Relaxed structures: PdAl

In PdAl, one Pd atom in 16 was replaced by Mg, Ge or W. All runs used one cell of 32 atoms, in which the atoms and the lattice relaxed.

PdAl (Pm-3m), relaxed in SOGGA11 (VASP):
{"group": "Pm-3m", "cell": {"a": 3.076}, "sites": [["Al", "1b", 0.5, 0.5, 0.5], ["Pd", "1a", 0, 0, 0]]}

PdAl (Pm-3m), relaxed in r2SCAN+D3(BJ)-ATM+SOC (our DFT code):
{"group": "Pm-3m", "cell": {"a": 3.042}, "sites": [["Al", "1b", 0.5, 0.5, 0.5], ["Pd", "1a", 0, 0, 0]]}

Mg substituting for Pd in PdAl (Pm-3m), 1 in 16, relaxed in r2SCAN (our DFT code):
{"group": "Fm-3m", "cell": {"a": 12.254}, "sites": [["Al", "32f", 0.1238, 0.1238, 0.3762], ["Al", "32f", 0.1298, 0.1298, 0.1298], ["Mg", "4a", 0, 0, 0], ["Pd", "4b", 0, 0, 0.5], ["Pd", "8c", 0.25, 0.25, 0.25], ["Pd", "24d", 0, 0.25, 0.25], ["Pd", "24e", 0, 0, 0.2429]]}

Mg substituting for Pd in PdAl (Pm-3m), 1 in 16, relaxed in PBEsol (our DFT code):
{"group": "Fm-3m", "cell": {"a": 12.22}, "sites": [["Al", "32f", 0.1238, 0.1238, 0.3762], ["Al", "32f", 0.1298, 0.1298, 0.1298], ["Mg", "4a", 0, 0, 0], ["Pd", "4b", 0, 0, 0.5], ["Pd", "8c", 0.25, 0.25, 0.25], ["Pd", "24d", 0, 0.25, 0.25], ["Pd", "24e", 0, 0, 0.2432]]}

Mg substituting for Pd in PdAl (Pm-3m), 1 in 16, relaxed in SOGGA11 (VASP):
{"group": "Fm-3m", "cell": {"a": 12.361}, "sites": [["Al", "32f", 0.1235, 0.1235, 0.3765], ["Al", "32f", 0.1304, 0.1304, 0.1304], ["Mg", "4a", 0, 0, 0], ["Pd", "4b", 0, 0, 0.5], ["Pd", "8c", 0.25, 0.25, 0.25], ["Pd", "24d", 0, 0.25, 0.25], ["Pd", "24e", 0, 0, 0.2399]]}

Mg substituting for Pd in PdAl (Pm-3m), 1 in 16, relaxed in r2SCAN+D3(BJ)-ATM+SOC (our DFT code):
{"group": "Fm-3m", "cell": {"a": 12.214}, "sites": [["Al", "32f", 0.1238, 0.1238, 0.3762], ["Al", "32f", 0.1297, 0.1297, 0.1297], ["Mg", "4a", 0, 0, 0], ["Pd", "4b", 0, 0, 0.5], ["Pd", "8c", 0.25, 0.25, 0.25], ["Pd", "24d", 0, 0.25, 0.25], ["Pd", "24e", 0, 0, 0.2431]]}

Mg substituting for Pd in PdAl (Pm-3m), 1 in 16, relaxed in HSE06 (our DFT code):
{"group": "Fm-3m", "cell": {"a": 12.262}, "sites": [["Al", "32f", 0.1237, 0.1237, 0.3763], ["Al", "32f", 0.1301, 0.1301, 0.1301], ["Mg", "4a", 0, 0, 0], ["Pd", "4b", 0, 0, 0.5], ["Pd", "8c", 0.25, 0.25, 0.25], ["Pd", "24d", 0, 0.25, 0.25], ["Pd", "24e", 0, 0, 0.2426]]}

Ge substituting for Pd in PdAl (Pm-3m), 1 in 16, relaxed in r2SCAN (our DFT code):
{"group": "Fm-3m", "cell": {"a": 12.241}, "sites": [["Al", "32f", 0.1242, 0.1242, 0.3758], ["Al", "32f", 0.1283, 0.1283, 0.1283], ["Ge", "4a", 0, 0, 0], ["Pd", "4b", 0, 0, 0.5], ["Pd", "8c", 0.25, 0.25, 0.25], ["Pd", "24d", 0, 0.25, 0.25], ["Pd", "24e", 0, 0, 0.2506]]}

Ge substituting for Pd in PdAl (Pm-3m), 1 in 16, relaxed in PBEsol (our DFT code):
{"group": "Fm-3m", "cell": {"a": 12.208}, "sites": [["Al", "32f", 0.1242, 0.1242, 0.3758], ["Al", "32f", 0.1284, 0.1284, 0.1284], ["Ge", "4a", 0, 0, 0], ["Pd", "4b", 0, 0, 0.5], ["Pd", "8c", 0.25, 0.25, 0.25], ["Pd", "24d", 0, 0.25, 0.25], ["Pd", "24e", 0, 0, 0.2502]]}

Ge substituting for Pd in PdAl (Pm-3m), 1 in 16, relaxed in SOGGA11 (VASP):
{"group": "Fm-3m", "cell": {"a": 12.347}, "sites": [["Al", "32f", 0.124, 0.124, 0.376], ["Al", "32f", 0.1289, 0.1289, 0.1289], ["Ge", "4a", 0, 0, 0], ["Pd", "4b", 0, 0, 0.5], ["Pd", "8c", 0.25, 0.25, 0.25], ["Pd", "24d", 0, 0.25, 0.25], ["Pd", "24e", 0, 0, 0.2509]]}

Ge substituting for Pd in PdAl (Pm-3m), 1 in 16, relaxed in r2SCAN+D3(BJ)-ATM+SOC (our DFT code):
{"group": "Fm-3m", "cell": {"a": 12.201}, "sites": [["Al", "32f", 0.1242, 0.1242, 0.3758], ["Al", "32f", 0.1282, 0.1282, 0.1282], ["Ge", "4a", 0, 0, 0], ["Pd", "4b", 0, 0, 0.5], ["Pd", "8c", 0.25, 0.25, 0.25], ["Pd", "24d", 0, 0.25, 0.25], ["Pd", "24e", 0, 0, 0.2504]]}

Ge substituting for Pd in PdAl (Pm-3m), 1 in 16, relaxed in HSE06 (our DFT code):
{"group": "Fm-3m", "cell": {"a": 12.248}, "sites": [["Al", "32f", 0.124, 0.124, 0.376], ["Al", "32f", 0.1286, 0.1286, 0.1286], ["Ge", "4a", 0, 0, 0], ["Pd", "4b", 0, 0, 0.5], ["Pd", "8c", 0.25, 0.25, 0.25], ["Pd", "24d", 0, 0.25, 0.25], ["Pd", "24e", 0, 0, 0.2501]]}

W substituting for Pd in PdAl (Pm-3m), 1 in 16, relaxed in r2SCAN (our DFT code):
{"group": "Fm-3m", "cell": {"a": 12.224}, "sites": [["Al", "32f", 0.1244, 0.1244, 0.3756], ["Al", "32f", 0.1249, 0.1249, 0.1249], ["Pd", "4b", 0, 0, 0.5], ["Pd", "8c", 0.25, 0.25, 0.25], ["Pd", "24d", 0, 0.25, 0.25], ["Pd", "24e", 0, 0, 0.2503], ["W", "4a", 0, 0, 0]]}

W substituting for Pd in PdAl (Pm-3m), 1 in 16, relaxed in PBEsol (our DFT code):
{"group": "Fm-3m", "cell": {"a": 12.189}, "sites": [["Al", "32f", 0.1244, 0.1244, 0.3756], ["Al", "32f", 0.125, 0.125, 0.125], ["Pd", "4b", 0, 0, 0.5], ["Pd", "8c", 0.25, 0.25, 0.25], ["Pd", "24d", 0, 0.25, 0.25], ["Pd", "24e", 0, 0, 0.25], ["W", "4a", 0, 0, 0]]}

W substituting for Pd in PdAl (Pm-3m), 1 in 16, relaxed in SOGGA11 (VASP):
{"group": "Fm-3m", "cell": {"a": 12.32}, "sites": [["Al", "32f", 0.1245, 0.1245, 0.3755], ["Al", "32f", 0.1247, 0.1247, 0.1247], ["Pd", "4b", 0, 0, 0.5], ["Pd", "8c", 0.25, 0.25, 0.25], ["Pd", "24d", 0, 0.25, 0.25], ["Pd", "24e", 0, 0, 0.2507], ["W", "4a", 0, 0, 0]]}

W substituting for Pd in PdAl (Pm-3m), 1 in 16, relaxed in r2SCAN+D3(BJ)-ATM+SOC (our DFT code):
{"group": "Fm-3m", "cell": {"a": 12.185}, "sites": [["Al", "32f", 0.1244, 0.1244, 0.3756], ["Al", "32f", 0.1249, 0.1249, 0.1249], ["Pd", "4b", 0, 0, 0.5], ["Pd", "8c", 0.25, 0.25, 0.25], ["Pd", "24d", 0, 0.25, 0.25], ["Pd", "24e", 0, 0, 0.2503], ["W", "4a", 0, 0, 0]]}

W substituting for Pd in PdAl (Pm-3m), 1 in 16, relaxed in HSE06 (our DFT code):
{"group": "Fm-3m", "cell": {"a": 12.229}, "sites": [["Al", "32f", 0.1242, 0.1242, 0.3758], ["Al", "32f", 0.1245, 0.1245, 0.1245], ["Pd", "4b", 0, 0, 0.5], ["Pd", "8c", 0.25, 0.25, 0.25], ["Pd", "24d", 0, 0.25, 0.25], ["Pd", "24e", 0, 0, 0.25], ["W", "4a", 0, 0, 0]]}

W substituting for Pd in PdAl (Pm-3m), 1 in 16, relaxed in HSE12s (our DFT code):
{"group": "Fm-3m", "cell": {"a": 12.212}, "sites": [["Al", "32f", 0.1243, 0.1243, 0.3757], ["Al", "32f", 0.1245, 0.1245, 0.1245], ["Pd", "4b", 0, 0, 0.5], ["Pd", "8c", 0.25, 0.25, 0.25], ["Pd", "24d", 0, 0.25, 0.25], ["Pd", "24e", 0, 0, 0.2503], ["W", "4a", 0, 0, 0]]}
